Ni5Cu6 (C2/m)

The starting structure is a calculated one from the Alexandria database (agm005537284).

Method
Structure relaxed by PBEsol in our DFT code. Also run on that structure: the hybrid HSE06 (our DFT code) and r2SCAN (VASP). Relaxed separately: the machine-learned potential MACE-MPA-0.

Computing times, on virtual CPUs of a shared AMD EPYC server
Method | k-points | One run
PBEsol (our DFT code) | 10×6×10 | 2.4 min on 1 CPU
r2SCAN (VASP) | 10×6×10 | not given
mBEEF (VASP) | 10×6×10 | not given
HSE06 (our DFT code) | 10×6×10 | 69 s on 16 CPUs
MACE-MPA-0 | n/a | under 1 s on 1 CPU
PBEsol+DMFT (w2dynamics) | 10×6×10 | not given
One run is the wall time to compute the 11-atom cell from scratch, at fixed geometry with those k-points, plus any analysis of its bands, orbitals and charges, which differs between methods. DMFT's k-points and times are for primitive cells, which can have fewer atoms, and one run covers its bands and all the iterations of its loop.

The properties listed below are for a state with no moment on Ni. HSE06 tends to make a metal's bands too wide and its moments too large, so a GGA is often nearer to measurement. The density of states is a broadened average over interpolated bands, and can be 20% or more from the value at the Fermi level itself.

Structure
{"space_group": "C2/m (No. 12)", "abc_angstrom": [12.661, 3.506, 5.561], "angles": [90, 105.47, 90], "sites": [["Ni", "2a", 0, 0, 0], ["Ni", "4i", 0.2715, 0, 0.3676], ["Ni", "4i", 0.637, 0, 0.1858], ["Cu", "4i", 0.0913, 0, 0.4529], ["Cu", "4i", 0.8177, 0, 0.0888], ["Cu", "4i", 0.4537, 0, 0.269]]}

Properties
Property | Method and value
Formation energy (eV/atom) | PBEsol gives 0.023, MACE-MPA-0 gives 0.023
Volume per atom (Å³) | PBEsol gives 10.81, MACE-MPA-0 gives 11.47
Bulk modulus (GPa) | MACE-MPA-0 gives 154
Density of states within 0.4 eV of E_F (states/eV per atom) | PBEsol gives 1.23, HSE06 gives 0.45, r2SCAN gives 1.10

It has no band gap in PBEsol, and the states at the Fermi level are mainly Ni d. It has none in HSE06 either. Dynamical mean-field theory (PBEsol+DMFT in w2dynamics; U = 8.5 eV and J = 0.93 eV on Ni d) describes the paramagnet at 600 K. Such results depend on U and J. The paramagnet is a Fermi liquid. It has a mass enhancement of 1.9 and no large unscreened d moment.

Stability
At 0 K, MACE-MPA-0 finds no imaginary vibration in a supercell of 22 atoms. In PBEsol it is unstable against its elements.